Triclinic Cd2Be4Se5S from first principles

Cd2Be4Se5S was built from MgBe2S3 (Cc) by replacing Mg by Cd, then replacing 83.3% of the S by Se in an ordered pattern.

HSE06: hybrid DFT (VASP), gave the structure
r2SCAN: meta-GGA DFT (VASP), relaxed for itself
PET-OMAD-S: machine-learned potential, relaxed for itself

Computing times, on virtual CPUs of a shared Intel Xeon server
Method | k-points | One run
HSE06 (VASP) | 3×3×3 | 6.8 min on 12 CPUs
r2SCAN (VASP) | 5×5×5 | 5.6 min on 2 CPUs
MS2 (VASP) | 5×5×5 | 5.8 min on 2 CPUs
MS0 (VASP) | 5×5×5 | 5.3 min on 2 CPUs
PET-OMAD-S | n/a | under 1 s on 1 CPU
One run is the wall time to compute the 12-atom cell from scratch, at fixed geometry with those k-points, plus any analysis of its bands, orbitals and charges, which differs between methods. Semilocal runs correct the energies, forces and stresses of HSE06 (VASP) for a coarse k-mesh, and a single run's time leaves them out.

The formation energy's elemental references include the S8 molecule. The HSE06 k-mesh is coarse, which can put its gap about 0.05 eV off.

Triclinic, P1 (No. 1), with a = 6.519 Å, b = 6.632 Å, c = 6.657 Å, α = 60.2°, β = 81.2°, γ = 72.0°
Be (0.002, 0.423, 0.154), (0.521, 0.582, 0.832), (0.004, 0.727, 0.530), (0.509, 0.254, 0.482)
Cd (0.993, 0.101, 0.825), (0.494, 0.915, 0.177)
Se (0.911, 0.740, 0.215), (0.411, 0.953, 0.785), (0.373, 0.577, 0.551), (0.873, 0.127, 0.453), (0.368, 0.338, 0.155)
S (0.867, 0.497, 0.841)

At 0 K, PET-OMAD-S finds no imaginary vibration at the zone centre. Its HSE06 energy of mixing from CdBe2S3 and CdBe2Se3 in the Cc structure is +5 meV/atom.

Property | Method and value
Band gap (eV) | HSE06 gives 3.46, r2SCAN gives 2.96
Formation energy (eV/atom) | HSE06 gives −0.848, r2SCAN gives −0.861, PET-OMAD-S gives −0.725
Volume per atom (Å³) | HSE06 gives 19.79, r2SCAN gives 19.95, PET-OMAD-S gives 19.46
Bulk modulus (GPa) | PET-OMAD-S gives 68

In HSE06 the gap is direct; the valence edge is mainly Se p; the conduction edge is mainly Se s and Cd s.